Relaxed structures: CdTe

Biaxial strain was applied to CdTe in the (111) plane. Positive strain is tensile. The atoms and the rest of the lattice relaxed, so that the only stress is the imposed one.

CdTe (Fm-3m), unstable to distortion according to a learned potential, relaxed in r2SCAN (VASP):
{"group": "Fm-3m", "cell": {"a": 6.084}, "sites": [["Cd", "4a", 0, 0, 0], ["Te", "4b", 0, 0, 0.5]]}

CdTe (Fm-3m), unstable to distortion according to a learned potential, relaxed in vdW-DF3-opt2 (Quantum ESPRESSO):
{"group": "Fm-3m", "cell": {"a": 6.052}, "sites": [["Cd", "4a", 0, 0, 0], ["Te", "4b", 0, 0, 0.5]]}

CdTe (Fm-3m), unstable to distortion according to a learned potential, relaxed in LAK (VASP):
{"group": "Fm-3m", "cell": {"a": 6.237}, "sites": [["Cd", "4a", 0, 0, 0], ["Te", "4b", 0, 0, 0.5]]}

CdTe (Fm-3m), unstable to distortion according to a learned potential, relaxed in HSE06 (VASP):
{"group": "Fm-3m", "cell": {"a": 6.074}, "sites": [["Cd", "4a", 0, 0, 0], ["Te", "4b", 0, 0, 0.5]]}

CdTe (Fm-3m), -1.5% biaxial strain in the (111) plane, relaxed in r2SCAN (VASP):
{"group": "R-3m", "cell": {"a": 4.238, "c": 10.706}, "sites": [["Cd", "3a", 0, 0, 0], ["Te", "3b", 0, 0, 0.5]]}

CdTe (Fm-3m), -1.5% biaxial strain in the (111) plane, relaxed in PBEsol (GPAW):
{"group": "R-3m", "cell": {"a": 4.169, "c": 10.552}, "sites": [["Cd", "3a", 0, 0, 0], ["Te", "3b", 0, 0, 0.5]]}

CdTe (Fm-3m), -1.5% biaxial strain in the (111) plane, relaxed in vdW-DF3-opt2 (Quantum ESPRESSO):
{"group": "R-3m", "cell": {"a": 4.215, "c": 10.66}, "sites": [["Cd", "3a", 0, 0, 0], ["Te", "3b", 0, 0, 0.5]]}

CdTe (Fm-3m), -1.5% biaxial strain in the (111) plane, relaxed in LAK (VASP):
{"group": "R-3m", "cell": {"a": 4.344, "c": 10.962}, "sites": [["Cd", "3a", 0, 0, 0], ["Te", "3b", 0, 0, 0.5]]}

CdTe (Fm-3m), -1.5% biaxial strain in the (111) plane, relaxed in HSE06 (VASP):
{"group": "R-3m", "cell": {"a": 4.23, "c": 10.682}, "sites": [["Cd", "3a", 0, 0, 0], ["Te", "3b", 0, 0, 0.5]]}

CdTe (Fm-3m), -0.75% biaxial strain in the (111) plane, relaxed in r2SCAN (VASP):
{"group": "R-3m", "cell": {"a": 4.27, "c": 10.623}, "sites": [["Cd", "3a", 0, 0, 0], ["Te", "3b", 0, 0, 0.5]]}

CdTe (Fm-3m), -0.75% biaxial strain in the (111) plane, relaxed in PBEsol (GPAW):
{"group": "R-3m", "cell": {"a": 4.2, "c": 10.459}, "sites": [["Cd", "3a", 0, 0, 0], ["Te", "3b", 0, 0, 0.5]]}

CdTe (Fm-3m), -0.75% biaxial strain in the (111) plane, relaxed in vdW-DF3-opt2 (Quantum ESPRESSO):
{"group": "R-3m", "cell": {"a": 4.247, "c": 10.571}, "sites": [["Cd", "3a", 0, 0, 0], ["Te", "3b", 0, 0, 0.5]]}

CdTe (Fm-3m), -0.75% biaxial strain in the (111) plane, relaxed in LAK (VASP):
{"group": "R-3m", "cell": {"a": 4.377, "c": 10.882}, "sites": [["Cd", "3a", 0, 0, 0], ["Te", "3b", 0, 0, 0.5]]}

CdTe (Fm-3m), -0.75% biaxial strain in the (111) plane, relaxed in HSE06 (VASP):
{"group": "R-3m", "cell": {"a": 4.263, "c": 10.607}, "sites": [["Cd", "3a", 0, 0, 0], ["Te", "3b", 0, 0, 0.5]]}

CdTe (Fm-3m), +0.75% biaxial strain in the (111) plane, relaxed in r2SCAN (VASP):
{"group": "R-3m", "cell": {"a": 4.335, "c": 10.458}, "sites": [["Cd", "3a", 0, 0, 0], ["Te", "3b", 0, 0, 0.5]]}

CdTe (Fm-3m), +0.75% biaxial strain in the (111) plane, relaxed in PBEsol (GPAW):
{"group": "R-3m", "cell": {"a": 4.264, "c": 10.276}, "sites": [["Cd", "3a", 0, 0, 0], ["Te", "3b", 0, 0, 0.5]]}

CdTe (Fm-3m), +0.75% biaxial strain in the (111) plane, relaxed in vdW-DF3-opt2 (Quantum ESPRESSO):
{"group": "R-3m", "cell": {"a": 4.311, "c": 10.396}, "sites": [["Cd", "3a", 0, 0, 0], ["Te", "3b", 0, 0, 0.5]]}

CdTe (Fm-3m), +0.75% biaxial strain in the (111) plane, relaxed in LAK (VASP):
{"group": "R-3m", "cell": {"a": 4.444, "c": 10.728}, "sites": [["Cd", "3a", 0, 0, 0], ["Te", "3b", 0, 0, 0.5]]}

CdTe (Fm-3m), +0.75% biaxial strain in the (111) plane, relaxed in HSE06 (VASP):
{"group": "R-3m", "cell": {"a": 4.327, "c": 10.443}, "sites": [["Cd", "3a", 0, 0, 0], ["Te", "3b", 0, 0, 0.5]]}

CdTe (Fm-3m), +1.5% biaxial strain in the (111) plane, relaxed in r2SCAN (VASP):
{"group": "R-3m", "cell": {"a": 4.367, "c": 10.38}, "sites": [["Cd", "3a", 0, 0, 0], ["Te", "3b", 0, 0, 0.5]]}

CdTe (Fm-3m), +1.5% biaxial strain in the (111) plane, relaxed in PBEsol (GPAW):
{"group": "R-3m", "cell": {"a": 4.296, "c": 10.189}, "sites": [["Cd", "3a", 0, 0, 0], ["Te", "3b", 0, 0, 0.5]]}

CdTe (Fm-3m), +1.5% biaxial strain in the (111) plane, relaxed in vdW-DF3-opt2 (Quantum ESPRESSO):
{"group": "R-3m", "cell": {"a": 4.343, "c": 10.313}, "sites": [["Cd", "3a", 0, 0, 0], ["Te", "3b", 0, 0, 0.5]]}

CdTe (Fm-3m), +1.5% biaxial strain in the (111) plane, relaxed in LAK (VASP):
{"group": "R-3m", "cell": {"a": 4.477, "c": 10.654}, "sites": [["Cd", "3a", 0, 0, 0], ["Te", "3b", 0, 0, 0.5]]}

CdTe (Fm-3m), +1.5% biaxial strain in the (111) plane, relaxed in HSE06 (VASP):
{"group": "R-3m", "cell": {"a": 4.359, "c": 10.37}, "sites": [["Cd", "3a", 0, 0, 0], ["Te", "3b", 0, 0, 0.5]]}

CdTe (Fm-3m), +1.5% biaxial strain in the (111) plane, other dimensions held, relaxed in r2SCAN (VASP):
{"group": "R-3m", "cell": {"a": 4.367, "c": 10.539}, "sites": [["Cd", "3a", 0, 0, 0], ["Te", "3b", 0, 0, 0.5]]}

CdTe (Fm-3m), +1.5% biaxial strain in the (111) plane, other dimensions held, relaxed in PBEsol (GPAW):
{"group": "R-3m", "cell": {"a": 4.296, "c": 10.366}, "sites": [["Cd", "3a", 0, 0, 0], ["Te", "3b", 0, 0, 0.5]]}

CdTe (Fm-3m), +1.5% biaxial strain in the (111) plane, other dimensions held, relaxed in vdW-DF3-opt2 (Quantum ESPRESSO):
{"group": "R-3m", "cell": {"a": 4.343, "c": 10.482}, "sites": [["Cd", "3a", 0, 0, 0], ["Te", "3b", 0, 0, 0.5]]}

CdTe (Fm-3m), +1.5% biaxial strain in the (111) plane, other dimensions held, relaxed in LAK (VASP):
{"group": "R-3m", "cell": {"a": 4.477, "c": 10.803}, "sites": [["Cd", "3a", 0, 0, 0], ["Te", "3b", 0, 0, 0.5]]}

CdTe (Fm-3m), +1.5% biaxial strain in the (111) plane, other dimensions held, relaxed in HSE06 (VASP):
{"group": "R-3m", "cell": {"a": 4.359, "c": 10.52}, "sites": [["Cd", "3a", 0, 0, 0], ["Te", "3b", 0, 0, 0.5]]}
